Relaxed structures: GaN

Hydrostatic pressure was applied to GaN. The atoms and the lattice relaxed at each pressure.

GaN (F-43m), at 1.5 GPa, relaxed in PBE (VASP):
{"group": "F-43m", "cell": {"a": 4.536}, "sites": [["Ga", "4a", 0, 0, 0], ["N", "4d", 0.25, 0.25, 0.75]]}

GaN (F-43m), at 4.5 GPa, relaxed in PBE (VASP):
{"group": "F-43m", "cell": {"a": 4.512}, "sites": [["Ga", "4a", 0, 0, 0], ["N", "4d", 0.25, 0.25, 0.75]]}
